Relaxed structures: Zn2SSe

The crystal structure of Zn2SSe was changed from P63mc to P-4m2 or R3m. The composition was held, and the atoms and the lattice relaxed within each structure's symmetry.

Zn2SSe (P63mc), relaxed in PBE+D3(BJ) (GPAW):
{"group": "P6_3mc", "cell": {"a": 3.893, "c": 12.77}, "sites": [["S", "2b", "1/3", "2/3", 0.5616], ["Se", "2a", 0, 0, 0.3139], ["Zn", "2a", 0, 0, 0.0055], ["Zn", "2b", "1/3", "2/3", 0.744]]}

Zn2SSe (P63mc), relaxed in optB88-vdW (SIESTA):
{"group": "P6_3mc", "cell": {"a": 3.967, "c": 13.016}, "sites": [["S", "2b", "1/3", "2/3", 0.5616], ["Se", "2a", 0, 0, 0.3139], ["Zn", "2a", 0, 0, 0.0059], ["Zn", "2b", "1/3", "2/3", 0.7436]]}

Zn2SSe (P-4m2), relaxed in optB88-vdW (SIESTA):
{"group": "P-4m2", "cell": {"a": 3.971, "c": 5.622}, "sites": [["S", "1b", 0.5, 0.5, 0], ["Se", "1d", 0, 0, 0.5], ["Zn", "2g", 0, 0.5, 0.2356]]}

Zn2SSe (R3m), relaxed in optB88-vdW (SIESTA):
{"group": "R3m", "cell": {"a": 3.969, "c": 19.488}, "sites": [["S", "3a", 0, 0, 0.1256], ["Se", "3a", 0, 0, 0.6243], ["Zn", "3a", 0, 0, 0.0042], ["Zn", "3a", 0, 0, 0.496]]}
